Crystal record: Mg4ZrGeO8 (C2/m)

This crystal was derived from Mg4ZrTiO8 (C2/m; itself made from Mg2TiO4 by substitution) by replacing Ti by Ge.

How was it computed?
VASP relaxed the cell in PBEsol, with PBE PAW potentials (O, Mg, Ge_d, Zr_sv), a 520 eV cutoff, Gaussian smearing of 0.02 eV. That geometry also served for LAK (VASP). A copy was also relaxed with the machine-learned potential SevenNet-l3i5.

Computing times, on virtual CPUs of a shared server
Method | k-points | One run
PBEsol (VASP) | 5×5×5 | 3.6 min on 2 CPUs
LAK (VASP) | 5×5×5 | 6.8 min on 2 CPUs
SevenNet-l3i5 | n/a | 1.7 s on 1 CPU
One run is the wall time to compute the 14-atom cell from scratch, at fixed geometry with those k-points, plus any analysis of its bands, orbitals and charges, which differs between methods.

Where are the atoms?
{"space_group": "C2/m (No. 12)", "abc_angstrom": [10.463, 5.994, 6.097], "angles": [90, 125.47, 90], "sites": [["O", "8j", 0.0026, 0.2716, 0.2661], ["O", "4i", 0.2792, 0, 0.288], ["O", "4i", 0.2615, 0, 0.7367], ["Mg", "4i", 0.8635, 0, 0.1232], ["Mg", "4f", 0.25, 0.25, 0.5], ["Ge", "2d", 0, 0.5, 0.5], ["Zr", "2b", 0, 0.5, 0]]}

Zr has 6 O at 2.04 to 2.11 Å; Ge has 6 O at 1.88 to 1.99 Å.

What is known of its stability?
At 0 K, SevenNet-l3i5 finds no imaginary vibration at the zone centre.

What does the calculation predict?
Property | Method and value
Band gap (eV) | PBEsol gives 2.73, LAK gives 3.62
Formation energy (eV/atom) | PBEsol gives −2.712, SevenNet-l3i5 gives −2.580
Volume per atom (Å³) | PBEsol gives 11.12, SevenNet-l3i5 gives 11.51
Bulk modulus (GPa) | SevenNet-l3i5 gives 133
Harmonic-mean electron mass (m_e) | PBEsol gives 0.386

In PBEsol the gap is nearly direct; the valence edge is mainly O p; the conduction edge is mainly Ge s, Zr d and O s.